Relaxed structures: SrBiO2Cl

Films of SrBiO2Cl with (100) faces were cut to different thicknesses. Each has the bulk's composition, and bare surfaces. The in-plane lattice was held at the bulk's, and all atoms relaxed.

The (100) surface of SrBiO2Cl (Cmcm), 5.7 Å film, relaxed in r2SCAN:
20
Lattice="12.4596 0 0 0 5.6126 0 0 0 18.5256" pbc="T T F"
O 0 0 4.692
O 0 2.806 4.692
Bi 11.466 1.403 5.821
Bi 0.994 4.209 5.821
O 0 0 7.381
O 0 2.806 7.381
Cl 4.381 1.403 8.591
Cl 8.078 4.209 8.591
Sr 1.327 1.403 8.712
Sr 11.133 4.209 8.712
Sr 7.556 1.403 9.814
Sr 4.903 4.209 9.814
Cl 10.611 1.403 9.934
Cl 1.849 4.209 9.934
O 6.23 0 11.144
O 6.23 2.806 11.144
Bi 5.236 1.403 12.704
Bi 7.224 4.209 12.704
O 6.23 0 13.834
O 6.23 2.806 13.834

The (100) surface of SrBiO2Cl (Cmcm), 5.7 Å film, relaxed in PBEsol:
20
Lattice="12.295 0 0 0 5.5886 0 0 0 18.5256" pbc="T T F"
O 0 0 4.676
O 0 2.794 4.676
Bi 11.303 1.397 5.823
Bi 0.992 4.191 5.823
O 0 0 7.389
O 0 2.794 7.389
Cl 4.33 1.397 8.618
Cl 7.965 4.191 8.618
Sr 1.306 1.397 8.712
Sr 10.989 4.191 8.712
Sr 7.453 1.397 9.814
Sr 4.841 4.191 9.814
Cl 10.477 1.397 9.907
Cl 1.818 4.191 9.907
O 6.147 0 11.137
O 6.147 2.794 11.137
Bi 5.156 1.397 12.703
Bi 7.139 4.191 12.703
O 6.147 0 13.85
O 6.147 2.794 13.85

The (100) surface of SrBiO2Cl (Cmcm), 8.5 Å film, relaxed in r2SCAN:
30
Lattice="12.4596 0 0 0 5.6126 0 0 0 21.37" pbc="T T F"
O 0 0 6.42
O 0 2.806 6.42
Cl 4.727 1.403 6.911
Cl 7.732 4.209 6.911
Bi 11.504 1.403 7.59
Bi 0.956 4.209 7.59
Sr 7.591 1.403 7.878
Sr 4.868 4.209 7.878
O 0 0 9.098
O 0 2.806 9.098
O 6.23 0 9.368
O 6.23 2.806 9.368
Sr 1.159 1.403 10.685
Bi 5.198 1.403 10.685
Cl 9.202 1.403 10.685
Cl 3.258 4.209 10.685
Bi 7.261 4.209 10.685
Sr 11.3 4.209 10.685
O 6.23 0 12.002
O 6.23 2.806 12.002
O 0 0 12.272
O 0 2.806 12.272
Sr 7.591 1.403 13.492
Sr 4.868 4.209 13.492
Bi 11.504 1.403 13.78
Bi 0.956 4.209 13.78
Cl 4.727 1.403 14.459
Cl 7.732 4.209 14.459
O 0 0 14.95
O 0 2.806 14.95

The (100) surface of SrBiO2Cl (Cmcm), 8.5 Å film, relaxed in PBEsol:
30
Lattice="12.295 0 0 0 5.5886 0 0 0 21.37" pbc="T T F"
O 0 0 6.422
O 0 2.794 6.422
Cl 4.664 1.397 6.949
Cl 7.631 4.191 6.949
Bi 11.34 1.397 7.608
Bi 0.955 4.191 7.608
Sr 7.487 1.397 7.895
Sr 4.808 4.191 7.895
O 0 0 9.12
O 0 2.794 9.12
O 6.147 0 9.362
O 6.147 2.794 9.362
Sr 1.151 1.397 10.685
Bi 5.108 1.397 10.685
Cl 9.063 1.397 10.685
Cl 3.232 4.191 10.685
Bi 7.187 4.191 10.685
Sr 11.144 4.191 10.685
O 6.147 0 12.008
O 6.147 2.794 12.008
O 0 0 12.25
O 0 2.794 12.25
Sr 7.487 1.397 13.475
Sr 4.808 4.191 13.475
Bi 11.34 1.397 13.762
Bi 0.955 4.191 13.762
Cl 4.664 1.397 14.421
Cl 7.631 4.191 14.421
O 0 0 14.948
O 0 2.794 14.948

The (100) surface of SrBiO2Cl (Cmcm), 11.4 Å film, relaxed in r2SCAN:
40
Lattice="12.4596 0 0 0 5.6126 0 0 0 24.2144" pbc="T T F"
O 0 0 5.843
O 0 2.806 5.843
Bi 11.484 1.403 6.991
Bi 0.975 4.209 6.991
Cl 4.612 1.403 7.342
Cl 7.848 4.209 7.342
Sr 7.504 1.403 8.261
Sr 4.955 4.209 8.261
O 0 0 8.528
O 0 2.806 8.528
O 6.23 0 9.82
O 6.23 2.806 9.82
Sr 1.221 1.403 9.996
Sr 11.239 4.209 9.996
Cl 9.542 1.403 10.313
Cl 2.918 4.209 10.313
Bi 5.206 1.403 11.168
Bi 7.254 4.209 11.168
O 0 0 11.729
O 0 2.806 11.729
O 6.23 0 12.486
O 6.23 2.806 12.486
Bi 11.435 1.403 13.046
Bi 1.024 4.209 13.046
Cl 3.312 1.403 13.901
Cl 9.147 4.209 13.901
Sr 7.45 1.403 14.218
Sr 5.009 4.209 14.218
O 0 0 14.395
O 0 2.806 14.395
O 6.23 0 15.686
O 6.23 2.806 15.686
Sr 1.275 1.403 15.954
Sr 11.185 4.209 15.954
Cl 10.842 1.403 16.872
Cl 1.618 4.209 16.872
Bi 5.255 1.403 17.223
Bi 7.205 4.209 17.223
O 6.23 0 18.372
O 6.23 2.806 18.372

The (100) surface of SrBiO2Cl (Cmcm), 11.4 Å film, relaxed in PBEsol:
40
Lattice="12.295 0 0 0 5.5886 0 0 0 24.2144" pbc="T T F"
O 0 0 5.847
O 0 2.794 5.847
Bi 11.321 1.397 7.013
Bi 0.974 4.191 7.013
Cl 4.542 1.397 7.407
Cl 7.753 4.191 7.407
Sr 7.404 1.397 8.302
Sr 4.891 4.191 8.302
O 0 0 8.552
O 0 2.794 8.552
O 6.147 0 9.836
O 6.147 2.794 9.836
Sr 1.211 1.397 10.001
Sr 11.084 4.191 10.001
Cl 9.413 1.397 10.344
Cl 2.882 4.191 10.344
Bi 5.115 1.397 11.19
Bi 7.18 4.191 11.19
O 0 0 11.702
O 0 2.794 11.702
O 6.147 0 12.513
O 6.147 2.794 12.513
Bi 11.263 1.397 13.024
Bi 1.032 4.191 13.024
Cl 3.266 1.397 13.871
Cl 9.029 4.191 13.871
Sr 7.358 1.397 14.213
Sr 4.936 4.191 14.213
O 0 0 14.378
O 0 2.794 14.378
O 6.147 0 15.663
O 6.147 2.794 15.663
Sr 1.257 1.397 15.912
Sr 11.038 4.191 15.912
Cl 10.689 1.397 16.807
Cl 1.606 4.191 16.807
Bi 5.173 1.397 17.201
Bi 7.122 4.191 17.201
O 6.147 0 18.368
O 6.147 2.794 18.368
